Monoclinic Cd2Zn2Hg2S3Se3 from first principles

This crystal was built from Cd2Hg4S3Se3 (Cm; itself made from HgS by substitution) by replacing 50% of the Hg by Zn in an ordered pattern.

Structure relaxed by r2SCAN in the program VASP. Also run on that structure: the hybrid HSE06 (VASP).

Computing times, on virtual CPUs of a shared Intel Xeon server
Method | k-points | One run
r2SCAN (VASP) | 6×3×6 | 4.5 min on 6 CPUs
r2SCAN+rVV10 (VASP) | 6×3×6 | 21 min on 2 CPUs
v2-sregTM (VASP) | 6×3×6 | 9.6 min on 2 CPUs
HSE06 (VASP) | 4×2×4 | 9.9 min on 16 CPUs
SOGGA11-X (VASP) | 4×2×4 | 15 min on 16 CPUs
One run is the wall time to compute the 12-atom cell from scratch, at fixed geometry with those k-points, plus any analysis of its bands, orbitals and charges, which differs between methods.

Spin-orbit coupling is left out of the properties listed below, though the crystal holds Hg. The formation energy's elemental references include the S8 molecule. Optical values are for the mean permittivity over polarisations, from direct transitions, broadened by 0.1 eV or more, and lack excitons, local fields and phonons. They have a k-mesh of their own (8×4×8), which can leave them a few per cent off. For HSE06 they come from the transitions of r2SCAN, all moved by the difference between the direct gaps, which can jump by a few tenths of an eV where that gap changes its k-point or its bands. The onset of absorption is not the band gap. In tests on known crystals, it was typically 23% too low in PBEsol and 8% too low in r2SCAN, but 9% too high with the hybrid HSE06.

data_Cd2Zn2Hg2S3Se3
_symmetry_space_group_name_H-M 'Cm'
_symmetry_Int_Tables_number 8
_cell_length_a 18.116
_cell_length_b 4.129
_cell_length_c 8.314
_cell_angle_alpha 90
_cell_angle_beta 103.4
_cell_angle_gamma 90
loop_
_atom_site_label
_atom_site_fract_x
_atom_site_fract_y
_atom_site_fract_z
S1 0.7608 0 0.1311
S2 0.751 0 0.6295
S3 0.4054 0 0.9685
Se1 0.4208 0 0.4415
Se2 0.0826 0 0.301
Se3 0.0761 0 0.781
Cd1 0.6747 0 0.3342
Cd2 0.6704 0 0.8419
Hg1 0.9907 0 0.0027
Zn1 0.3316 0 0.1629
Hg2 0.3366 0 0.6611
Zn2 0.9995 0 0.4946

At 0 K, the machine-learned potential PET-MAD-S 1.6 finds no imaginary vibration in a supercell of 24 atoms. Its r2SCAN energy of mixing from Cd2Hg4S3Se3 and Cd2Zn4S3Se3 in the Cm structure is +13 meV/atom.

Method | Band gap (eV) | Formation energy (eV/atom) | Volume per atom (Å³) | Onset of strong absorption (10 per μm), in eV
r2SCAN | 0.75 | −0.607 | 25.21 | 2.44
HSE06 | 1.32 | n/a | n/a | 2.84

In r2SCAN the gap is direct; the valence edge is mainly Se p and S p. SOGGA11-X typically makes a semiconductor's gap 1.6 eV too wide. The hybrid SOGGA11-X in the program VASP disagrees on the band gap, giving 3.04 eV. All-electron WC in the program FLEUR disagrees on the band gap, giving 0.21 eV.